Relaxed structures from a DFT study of interstitial H in BN (F-43m)

They can include metastable forms, forms that only their symmetry keeps from distorting, and reference structures, such as a clean host or a free molecule. Many lattices were held, and may come from another functional.

A supercell with the defect (32 B, 1 H and 32 N atoms, charge +1), relaxed in r2SCAN:
65
Lattice="0 7.2267 0 -7.2267 0 0 0 0 7.2267" pbc="T T T"
B -3.603 0.01 0.008
B -5.409 1.826 0.012
B -1.808 1.809 0.004
B -7.22 3.601 0
B -3.615 3.62 0.001
B -5.403 5.413 0.018
B -7.217 0.067 0.069
N -6.315 0.937 0.936
N -2.705 0.906 0.908
N -4.513 2.722 0.907
N -0.904 2.712 0.901
N -6.328 4.523 0.894
N -2.71 4.523 0.896
N -4.512 6.33 0.908
N -0.895 6.33 0.901
B -5.412 0.01 1.817
B -1.807 0.003 1.808
B -7.226 1.818 1.817
B -3.611 1.811 1.809
B -5.42 3.62 1.806
B -1.815 3.609 1.795
B -3.617 5.424 1.804
B -0.002 5.421 1.8
N -4.513 0.906 2.715
N -0.901 0.898 2.715
N -6.324 2.712 2.708
N -2.713 2.709 2.708
N -4.525 4.523 2.711
N -0.912 4.509 2.695
N -6.323 6.324 2.709
N -2.715 6.323 2.705
B -3.612 0.003 3.614
B -5.417 1.809 3.613
B -1.812 1.797 3.609
B -3.625 3.609 3.606
B -0.017 3.576 3.575
B -5.423 5.433 3.607
B -1.847 5.397 3.573
B -7.215 7.225 3.6
N -6.318 0.903 4.523
N -2.705 0.898 4.519
N -4.52 2.712 4.516
N -0.912 2.697 4.509
N -6.338 4.495 4.502
N -2.725 4.509 4.508
N -4.52 6.33 4.525
N -0.918 6.294 4.502
B -0.214 5.153 5.207
B -5.351 0.068 5.43
B -3.603 1.818 5.422
B 0.001 1.805 5.421
B -5.42 3.601 5.427
B -1.845 3.576 5.404
B -3.621 5.421 5.419
B -1.82 7.225 5.432
H -6.923 6.343 5.722
N -4.484 0.937 6.332
N -0.897 0.903 6.329
N -6.323 2.709 6.325
N -2.712 2.712 6.323
N -4.527 4.523 6.319
N -0.918 4.495 6.309
N -2.711 6.324 6.324
N -6.217 6.472 6.43
B -1.814 5.433 7.224

A supercell with the defect (108 B, 1 H and 108 N atoms, charge +1), relaxed in r2SCAN:
217
Lattice="0 10.84 0 -10.84 0 0 0 0 10.84" pbc="T T T"
B -7.21 0.01 0.008
B -3.618 0.003 0.005
B -9.02 1.832 0.013
B -5.415 1.812 0.003
B -1.811 1.812 0.006
B -7.22 3.62 0.003
B -3.614 3.614 0.001
B 0 3.614 0.004
B -9.03 5.414 0.003
B -5.42 5.421 0
B -1.809 5.413 0
B -10.833 7.208 0
B -7.226 7.225 0.002
B -3.619 7.226 -0.001
B -9.011 9.026 0.023
B -5.421 9.034 0.001
B -1.815 9.044 -0.001
B -10.829 0.071 0.073
N -9.928 0.941 0.94
N -6.316 0.908 0.909
N -2.71 0.903 0.904
N -8.123 2.721 0.911
N -4.514 2.711 0.905
N -0.904 2.713 0.907
N -9.936 4.517 0.905
N -6.321 4.521 0.905
N -2.711 4.517 0.903
N -8.131 6.324 0.902
N -4.517 6.325 0.902
N -0.903 6.323 0.898
N -9.941 8.134 0.893
N -6.325 8.131 0.902
N -2.705 8.132 0.896
N -8.122 9.943 0.912
N -4.516 9.937 0.904
N -0.894 9.943 0.901
B -9.026 0.01 1.824
B -5.417 0.002 1.811
B -1.81 0.005 1.812
B -10.838 1.828 1.828
B -7.221 1.812 1.813
B -3.613 1.809 1.81
B -9.03 3.62 1.814
B -5.418 3.616 1.809
B -1.809 3.615 1.808
B -7.225 5.422 1.809
B -3.615 5.42 1.806
B 0 5.418 1.807
B -9.032 7.225 1.807
B -5.421 7.227 1.806
B -1.806 7.227 1.804
B -7.221 9.035 1.813
B -3.614 9.035 1.806
B 0.001 9.036 1.809
N -8.125 0.908 2.717
N -4.515 0.903 2.712
N -0.903 0.906 2.714
N -9.935 2.72 2.721
N -6.321 2.712 2.713
N -2.71 2.709 2.711
N -8.129 4.521 2.713
N -4.517 4.517 2.709
N -0.904 4.517 2.709
N -9.938 6.325 2.707
N -6.325 6.325 2.709
N -2.711 6.323 2.705
N -8.132 8.131 2.708
N -4.518 8.13 2.706
N -0.903 8.131 2.706
N -9.935 9.939 2.711
N -6.321 9.938 2.712
N -2.709 9.936 2.709
B -7.222 0.002 3.617
B -3.614 0 3.614
B 0 0.002 3.614
B -9.03 1.812 3.619
B -5.418 1.808 3.616
B -1.808 1.807 3.616
B -7.225 3.616 3.615
B -3.615 3.612 3.613
B 0 3.616 3.617
B -9.033 5.421 3.613
B -5.422 5.42 3.612
B -1.81 5.416 3.608
B -7.228 7.227 3.612
B -3.618 7.224 3.607
B -0.002 7.224 3.609
B -9.032 9.034 3.613
B -5.421 9.033 3.612
B -1.809 9.032 3.609
N -9.936 0.903 4.518
N -6.321 0.903 4.519
N -2.709 0.9 4.519
N -8.129 2.712 4.519
N -4.516 2.708 4.518
N -0.904 2.707 4.519
N -9.938 4.516 4.516
N -6.324 4.517 4.517
N -2.712 4.513 4.514
N -8.132 6.325 4.517
N -4.521 6.322 4.513
N -0.907 6.318 4.509
N -9.939 8.129 4.515
N -6.327 8.13 4.516
N -2.715 8.126 4.51
N -8.13 9.937 4.517
N -4.519 9.935 4.515
N -0.904 9.934 4.515
B -9.029 0.003 5.415
B -5.42 0 5.42
B -10.838 1.806 5.42
B -7.223 1.809 5.42
B -3.613 1.804 5.42
B -9.032 3.614 5.419
B -5.421 3.612 5.419
B -1.809 3.607 5.417
B -7.228 5.42 5.419
B -3.62 5.413 5.414
B -0.005 5.409 5.409
B -9.034 7.226 5.415
B -5.426 7.224 5.416
B -1.819 7.213 5.402
B -7.227 9.035 5.419
B -3.624 9.027 5.409
B -0.003 9.029 5.408
B -1.807 10.837 5.416
N -8.129 0.903 6.324
N -4.515 0.9 6.325
N -0.9 0.894 6.329
N -9.936 2.708 6.324
N -6.323 2.709 6.324
N -2.709 2.703 6.325
N -8.131 4.517 6.323
N -4.52 4.513 6.322
N -0.907 4.509 6.319
N -9.941 6.311 6.312
N -6.329 6.323 6.323
N -2.718 6.315 6.316
N -8.137 8.133 6.329
N -4.524 8.126 6.318
N -0.915 8.115 6.307
N -9.938 9.933 6.322
N -6.325 9.936 6.324
N -2.718 9.93 6.315
B -7.221 0.005 7.224
B -9.027 1.813 7.223
B -5.418 1.807 7.225
B -1.805 1.803 7.229
B -7.225 3.615 7.225
B -3.616 3.607 7.224
B -0.001 3.609 7.224
B -9.033 5.413 7.225
B -5.425 5.416 7.223
B -1.819 5.401 7.214
B -7.229 7.227 7.227
B -3.632 7.213 7.214
B -0.021 7.177 7.18
B -9.035 9.044 7.218
B -5.424 9.032 7.224
B -1.852 9.003 7.182
B -10.826 10.837 7.212
B -3.618 10.837 7.226
N -9.93 0.902 8.138
N -6.32 0.906 8.13
N -2.704 0.894 8.133
N -8.127 2.713 8.13
N -4.515 2.707 8.13
N -0.902 2.706 8.132
N -9.938 4.513 8.129
N -6.325 4.517 8.129
N -2.715 4.509 8.127
N -8.136 6.323 8.13
N -4.524 6.318 8.127
N -0.916 6.303 8.117
N -9.955 8.102 8.113
N -6.328 8.131 8.131
N -2.727 8.115 8.118
N -8.133 9.943 8.14
N -4.518 9.934 8.129
N -0.919 9.902 8.115
B -0.223 8.756 8.811
B -5.419 0.002 9.034
B -8.961 0.071 9.045
B -10.836 1.814 9.037
B -7.205 1.828 9.035
B -3.614 1.806 9.036
B -9.03 3.615 9.033
B -5.417 3.616 9.033
B -1.809 3.609 9.033
B -7.226 5.418 9.034
B -3.625 5.409 9.029
B -0.003 5.406 9.03
B -9.034 7.208 9.041
B -5.425 7.224 9.032
B -1.854 7.177 9.013
B -7.225 9.036 9.034
B -3.625 9.029 9.031
B -1.821 10.837 9.047
H -10.526 9.933 9.347
N -8.094 0.941 9.946
N -4.515 0.903 9.938
N -0.895 0.902 9.944
N -9.933 2.713 9.94
N -6.313 2.72 9.939
N -2.71 2.708 9.938
N -8.129 4.517 9.937
N -4.518 4.516 9.936
N -0.905 4.513 9.936
N -9.939 6.316 9.934
N -6.326 6.325 9.936
N -2.721 6.311 9.933
N -8.14 8.134 9.933
N -4.519 8.129 9.935
N -0.921 8.102 9.919
N -6.323 9.939 9.938
N -2.712 9.933 9.936
N -9.824 10.088 10.05

A supercell with the defect (32 B, 1 H and 32 N atoms, charge +1), relaxed in HSE06 with r2SCAN's correction to the forces for the k-mesh:
65
Lattice="0 7.1949 0 -7.1949 0 0 0 0 7.1949" pbc="T T T"
B -3.588 0.005 0.005
B -5.385 1.812 0.009
B -1.801 1.797 0.002
B -7.189 3.58 0
B -5.382 5.381 0.012
B -7.188 0.061 0.067
N -6.289 0.925 0.931
N -2.696 0.896 0.903
N -4.495 2.703 0.903
N -0.902 2.693 0.898
N -6.302 4.495 0.89
N -2.699 4.497 0.893
N -4.498 6.295 0.9
N -0.894 6.296 0.898
B -5.389 0.005 1.806
B -3.596 1.798 1.799
B 0.001 1.805 1.808
B -5.395 3.599 1.796
B -1.806 3.589 1.787
B -3.601 5.395 1.793
B -0.001 5.393 1.791
B -1.799 7.193 1.798
N -4.495 0.896 2.702
N -0.899 0.889 2.703
N -6.297 2.694 2.696
N -2.702 2.691 2.696
N -4.505 4.497 2.699
N -0.909 4.484 2.685
N -6.297 6.29 2.697
N -2.706 6.289 2.692
B -5.392 1.797 3.593
B -1.803 1.786 3.591
B -3.607 3.589 3.588
B -0.015 3.559 3.561
B -5.397 5.404 3.589
B -1.836 5.37 3.559
B -7.184 7.19 3.581
B -3.596 7.193 3.595
N -6.292 0.893 4.502
N -2.695 0.889 4.499
N -4.5 2.693 4.496
N -0.908 2.681 4.49
N -6.307 4.469 4.483
N -2.713 4.484 4.49
N -4.5 6.296 4.504
N -0.916 6.262 4.482
B -0.195 5.139 5.199
B -5.327 0.061 5.401
B -7.194 1.794 5.395
B -3.587 1.805 5.395
B -5.395 3.58 5.4
B -1.833 3.559 5.379
B -3.603 5.393 5.393
B -1.813 7.19 5.405
H -6.919 6.369 5.672
N -4.467 0.925 6.304
N -0.896 0.893 6.301
N -6.296 2.69 6.297
N -2.702 2.694 6.296
N -4.508 4.495 6.291
N -0.915 4.469 6.285
N -2.701 6.29 6.296
N -6.205 6.428 6.388
B -3.598 3.599 7.194
B -1.805 5.404 7.192

A supercell with the defect (32 B, 1 H and 32 N atoms, charge +1), relaxed in PBEsol with r2SCAN's correction to the forces for the k-mesh:
65
Lattice="0 7.2134 0 -7.2134 0 0 0 0 7.2134" pbc="T T T"
B -3.599 0.003 0.004
B -5.4 1.814 0.008
B -1.806 1.802 0.003
B -7.208 3.588 0.001
B -5.398 5.39 0.01
B -7.21 0.057 0.067
N -6.306 0.924 0.931
N -2.704 0.897 0.906
N -4.507 2.708 0.905
N -0.904 2.698 0.901
N -6.319 4.505 0.893
N -2.706 4.507 0.896
N -4.512 6.309 0.9
N -0.897 6.31 0.902
B -5.404 0.003 1.809
B -3.605 1.802 1.803
B 0 1.809 1.812
B -5.409 3.606 1.801
B -1.81 3.598 1.793
B -3.611 5.407 1.797
B -0.001 5.406 1.797
B -1.805 7.211 1.804
N -4.506 0.897 2.709
N -0.902 0.891 2.71
N -6.313 2.7 2.704
N -2.708 2.697 2.704
N -4.516 4.507 2.706
N -0.909 4.495 2.694
N -6.313 6.305 2.704
N -2.712 6.305 2.7
B -5.405 1.802 3.602
B -1.807 1.792 3.601
B -3.615 3.598 3.598
B -0.013 3.571 3.574
B -5.41 5.416 3.599
B -1.837 5.383 3.571
B -7.202 7.209 3.589
B -3.604 7.211 3.603
N -6.308 0.895 4.512
N -2.702 0.891 4.51
N -4.511 2.698 4.508
N -0.909 2.688 4.503
N -6.319 4.48 4.496
N -2.718 4.495 4.503
N -4.51 6.31 4.515
N -0.917 6.281 4.495
B -0.17 5.169 5.238
B -5.341 0.057 5.411
B -7.212 1.8 5.409
B -3.596 1.809 5.408
B -5.407 3.588 5.413
B -1.834 3.571 5.395
B -3.611 5.406 5.407
B -1.819 7.209 5.419
H -6.968 6.439 5.656
N -4.481 0.924 6.32
N -0.9 0.895 6.318
N -6.312 2.696 6.313
N -2.708 2.7 6.312
N -4.519 4.505 6.307
N -0.916 4.48 6.306
N -2.708 6.305 6.313
N -6.233 6.433 6.393
B -3.607 3.606 7.212
B -1.809 5.416 7.212
